Relaxed structures: RuCoNiSi6

In RuCoNiSi6, every Co atom was replaced by Pd or Pt. Each began in the structure of RuCoNiSi6, and the atoms and the lattice relaxed within its symmetry.

RuCoNiSi6 (P3m1), unstable to distortion according to a learned potential, relaxed in LDA (Quantum ESPRESSO):
{"group": "P3m1", "cell": {"a": 3.795, "c": 9.459}, "sites": [["Co", "1a", 0, 0, 0.9908], ["Ni", "1c", "2/3", "1/3", 0.675], ["Ru", "1b", "1/3", "2/3", 0.3356], ["Si", "1a", 0, 0, 0.2292], ["Si", "1a", 0, 0, 0.754], ["Si", "1b", "1/3", "2/3", 0.0732], ["Si", "1b", "1/3", "2/3", 0.5917], ["Si", "1c", "2/3", "1/3", 0.4286], ["Si", "1c", "2/3", "1/3", 0.9219]]}
